Relaxed structures: Ag2In2S3Se

In Ag2In2S3Se, every Ag atom was replaced by Li, Na or Au. Each began in the structure of Ag2In2S3Se, and the atoms and the lattice relaxed within its symmetry.

Ag2In2S3Se (C2), relaxed in HSE06:
{"group": "C2", "cell": {"a": 12.921, "b": 5.943, "c": 6.007, "beta": 117.31}, "sites": [["Ag", "4c", 0.1326, 0.998, 0.8681], ["In", "4c", 0.1259, 0.4834, 0.3793], ["S", "2b", 0, 0.2516, 0.5], ["S", "4c", 0.2492, 0.234, 0.2677], ["Se", "2a", 0, 0.7351, 0]]}

Ag2In2S3Se (C2), relaxed in r2SCAN+SOC:
{"group": "C2", "cell": {"a": 12.894, "b": 5.914, "c": 5.994, "beta": 117.29}, "sites": [["Ag", "4c", 0.1341, 0.9985, 0.8667], ["In", "4c", 0.1253, 0.4836, 0.3779], ["S", "2b", 0, 0.2481, 0.5], ["S", "4c", 0.2486, 0.2325, 0.2646], ["Se", "2a", 0, 0.7401, 0]]}

Li2In2S3Se (C2), relaxed in HSE06:
{"group": "C2", "cell": {"a": 12.71, "b": 5.748, "c": 5.807, "beta": 116.89}, "sites": [["In", "4c", 0.1258, 0.4826, 0.38], ["Li", "4c", 0.1316, 0.9982, 0.8689], ["S", "2b", 0, 0.2323, 0.5], ["S", "4c", 0.2497, 0.2356, 0.2505], ["Se", "2a", 0, 0.7522, 0]]}

Li2In2S3Se (C2), relaxed in r2SCAN+SOC:
{"group": "C2", "cell": {"a": 12.715, "b": 5.745, "c": 5.807, "beta": 116.9}, "sites": [["In", "4c", 0.1257, 0.4827, 0.3799], ["Li", "4c", 0.1316, 0.9981, 0.8691], ["S", "2b", 0, 0.2312, 0.5], ["S", "4c", 0.2497, 0.2357, 0.2495], ["Se", "2a", 0, 0.7534, 0]]}

Na2In2S3Se (C2), relaxed in PBEsol:
{"group": "C2", "cell": {"a": 11.961, "b": 6.51, "c": 6.58, "beta": 122.42}, "sites": [["In", "4c", 0.1267, 0.4839, 0.3809], ["Na", "4c", 0.1353, 0.9999, 0.8744], ["S", "2b", 0, 0.2732, 0.5], ["S", "4c", 0.2494, 0.2341, 0.2907], ["Se", "2a", 0, 0.7085, 0]]}

Na2In2S3Se (C2), relaxed in r2SCAN:
{"group": "C2", "cell": {"a": 12.081, "b": 6.511, "c": 6.578, "beta": 122.08}, "sites": [["In", "4c", 0.1267, 0.4839, 0.381], ["Na", "4c", 0.1346, 0.9995, 0.8744], ["S", "2b", 0, 0.2735, 0.5], ["S", "4c", 0.2496, 0.2345, 0.2911], ["Se", "2a", 0, 0.708, 0]]}

Na2In2S3Se (C2), relaxed in r2SCAN+SOC:
{"group": "C2", "cell": {"a": 12.078, "b": 6.51, "c": 6.577, "beta": 122.09}, "sites": [["In", "4c", 0.1267, 0.4839, 0.381], ["Na", "4c", 0.1346, 0.9996, 0.8744], ["S", "2b", 0, 0.2736, 0.5], ["S", "4c", 0.2496, 0.2345, 0.2911], ["Se", "2a", 0, 0.708, 0]]}

Au2In2S3Se (C2), relaxed in HSE06:
{"group": "C2", "cell": {"a": 12.86, "b": 5.974, "c": 6.245, "beta": 118.99}, "sites": [["Au", "4c", 0.1294, 0.0127, 0.57], ["In", "4c", 0.1287, 0.5029, 0.9065], ["S", "2b", 0, 0.7123, 0.5], ["S", "4c", 0.238, 0.7988, 0.2207], ["Se", "2a", 0, 0.2413, 0]]}

Au2In2S3Se (C2), relaxed in r2SCAN+SOC:
{"group": "C2", "cell": {"a": 12.622, "b": 5.973, "c": 6.16, "beta": 118.87}, "sites": [["Au", "4c", 0.1304, 0.9859, 0.6935], ["In", "4c", 0.1315, 0.5002, 0.3495], ["S", "2b", 0, 0.2866, 0.5], ["S", "4c", 0.2361, 0.1956, 0.2426], ["Se", "2a", 0, 0.7675, 0]]}

Na2In2S3Se (C2), held on the lattice of Ag2In2S3Se, relaxed in HSE06:
{"group": "C2", "cell": {"a": 12.922, "b": 5.945, "c": 6.007, "beta": 117.32}, "sites": [["In", "4c", 0.1254, 0.4854, 0.3768], ["Na", "4c", 0.1339, 0.997, 0.863], ["S", "2b", 0, 0.2676, 0.5], ["S", "4c", 0.2461, 0.2282, 0.2789], ["Se", "2a", 0, 0.7287, 0]]}

Na2In2S3Se (C2), held on the lattice of Ag2In2S3Se, relaxed in PBEsol:
{"group": "C2", "cell": {"a": 12.862, "b": 5.832, "c": 5.893, "beta": 116.91}, "sites": [["In", "4c", 0.1241, 0.4958, 0.3643], ["Na", "4c", 0.1381, 0.9891, 0.8313], ["S", "2b", 0, 0.2811, 0.5], ["S", "4c", 0.233, 0.203, 0.2666], ["Se", "2a", 0, 0.7603, 0]]}

Na2In2S3Se (C2), held on the lattice of Ag2In2S3Se, relaxed in r2SCAN:
{"group": "C2", "cell": {"a": 12.898, "b": 5.916, "c": 5.997, "beta": 117.31}, "sites": [["In", "4c", 0.125, 0.4864, 0.3749], ["Na", "4c", 0.1345, 0.9962, 0.8603], ["S", "2b", 0, 0.2669, 0.5], ["S", "4c", 0.245, 0.2256, 0.2763], ["Se", "2a", 0, 0.7341, 0]]}

Na2In2S3Se (C2), held on the lattice of Ag2In2S3Se, relaxed in r2SCAN+SOC:
{"group": "C2", "cell": {"a": 12.895, "b": 5.914, "c": 5.994, "beta": 117.3}, "sites": [["In", "4c", 0.125, 0.4863, 0.3749], ["Na", "4c", 0.1345, 0.9963, 0.8607], ["S", "2b", 0, 0.2666, 0.5], ["S", "4c", 0.2451, 0.2258, 0.2764], ["Se", "2a", 0, 0.734, 0]]}
